Relaxed structures: Al

Films of Al with (11-20) faces were cut to different thicknesses. Each has the bulk's composition, and bare surfaces. The in-plane lattice was held at the bulk's, and all atoms relaxed.

The (11-20) surface of Al (P63/mmc), 5.7 Å film, relaxed in PBE (GPAW):
8
Lattice="4.71 0 0 0 4.9514 0 0 0 17.2583" pbc="T T F"
Al 3.532 0.686 6.61
Al 1.177 4.265 6.61
Al 1.177 1.755 7.817
Al 3.532 3.197 7.817
Al 3.532 0.721 9.441
Al 1.177 4.23 9.441
Al 1.177 1.79 10.649
Al 3.532 3.162 10.649

The (11-20) surface of Al (P63/mmc), 7.1 Å film, relaxed in PBE (GPAW):
10
Lattice="4.71 0 0 0 4.9514 0 0 0 18.6777" pbc="T T F"
Al 3.532 0.762 6.518
Al 1.177 4.189 6.518
Al 1.177 1.707 7.854
Al 3.532 3.245 7.854
Al 3.532 0.807 9.339
Al 1.177 4.145 9.339
Al 1.177 1.707 10.824
Al 3.532 3.245 10.824
Al 3.532 0.762 12.16
Al 1.177 4.189 12.16

The (11-20) surface of Al (P63/mmc), 8.5 Å film, relaxed in PBE (GPAW):
12
Lattice="4.71 0 0 0 4.9514 0 0 0 20.0971" pbc="T T F"
Al 3.532 0.758 6.609
Al 1.177 4.193 6.609
Al 1.177 1.703 7.843
Al 3.532 3.249 7.843
Al 3.532 0.811 9.381
Al 1.177 4.141 9.381
Al 1.177 1.665 10.716
Al 3.532 3.287 10.716
Al 3.532 0.773 12.254
Al 1.177 4.178 12.254
Al 1.177 1.718 13.488
Al 3.532 3.234 13.488

The (11-20) surface of Al (P63/mmc), 9.9 Å film, relaxed in PBE (GPAW):
14
Lattice="4.71 0 0 0 4.9514 0 0 0 21.5165" pbc="T T F"
Al 3.532 0.731 6.561
Al 1.177 4.22 6.561
Al 1.177 1.698 7.858
Al 3.532 3.254 7.858
Al 3.532 0.806 9.357
Al 1.177 4.145 9.357
Al 1.177 1.641 10.758
Al 3.532 3.311 10.758
Al 3.532 0.806 12.16
Al 1.177 4.145 12.16
Al 1.177 1.698 13.658
Al 3.532 3.254 13.658
Al 3.532 0.731 14.956
Al 1.177 4.22 14.956
